Relaxed structures: NaAlSi

In NaAlSi, every Na atom was replaced by Li, Mg or Ag. Each began in the structure of NaAlSi, and the atoms and the lattice relaxed within its symmetry.

NaAlSi (P4/nmm), relaxed in PBE (SIESTA):
{"group": "P4/nmm", "origin": 2, "cell": {"a": 4.143, "c": 7.342}, "sites": [["Al", "2a", 0.25, 0.75, 0], ["Na", "2c", 0.25, 0.25, 0.3618], ["Si", "2c", 0.25, 0.25, 0.7896]]}

LiAlSi (P4/nmm), relaxed in PBE+D3(BJ) (VASP):
{"group": "P4/nmm", "origin": 2, "cell": {"a": 3.942, "c": 6.503}, "sites": [["Al", "2a", 0.25, 0.75, 0], ["Li", "2c", 0.25, 0.25, 0.3574], ["Si", "2c", 0.25, 0.25, 0.7557]]}

MgAlSi (P4/nmm), relaxed in PBE+D3(BJ) (VASP):
{"group": "P4/nmm", "origin": 2, "cell": {"a": 3.938, "c": 6.706}, "sites": [["Al", "2a", 0.25, 0.75, 0], ["Mg", "2c", 0.25, 0.25, 0.3545], ["Si", "2c", 0.25, 0.25, 0.7534]]}

MgAlSi (P4/nmm), relaxed in r2SCAN (our DFT code):
{"group": "P4/nmm", "origin": 2, "cell": {"a": 3.989, "c": 6.705}, "sites": [["Al", "2a", 0.25, 0.75, 0], ["Mg", "2c", 0.25, 0.25, 0.3516], ["Si", "2c", 0.25, 0.25, 0.7558]]}

MgAlSi (P4/nmm), relaxed in PBE (SIESTA):
{"group": "P4/nmm", "origin": 2, "cell": {"a": 4.025, "c": 6.813}, "sites": [["Al", "2a", 0.25, 0.75, 0], ["Mg", "2c", 0.25, 0.25, 0.3547], ["Si", "2c", 0.25, 0.25, 0.7572]]}

AgAlSi (P4/nmm), unstable to distortion according to a learned potential, relaxed in PBE+D3(BJ) (VASP):
{"group": "P4/nmm", "origin": 2, "cell": {"a": 3.876, "c": 6.655}, "sites": [["Ag", "2c", 0.25, 0.25, 0.3768], ["Al", "2a", 0.25, 0.75, 0], ["Si", "2c", 0.25, 0.25, 0.7524]]}

AgAlSi (P4/nmm), unstable to distortion according to a learned potential, relaxed in r2SCAN (our DFT code):
{"group": "P4/nmm", "origin": 2, "cell": {"a": 3.952, "c": 6.745}, "sites": [["Ag", "2c", 0.25, 0.25, 0.3949], ["Al", "2a", 0.25, 0.75, 0], ["Si", "2c", 0.25, 0.25, 0.7643]]}

MgAlSi (P4/nmm), held on the lattice of NaAlSi, relaxed in PBE+D3(BJ) (VASP):
{"group": "P4/nmm", "origin": 2, "cell": {"a": 4.076, "c": 7.2}, "sites": [["Al", "2a", 0.25, 0.75, 0], ["Mg", "2c", 0.25, 0.25, 0.3575], ["Si", "2c", 0.25, 0.25, 0.7649]]}
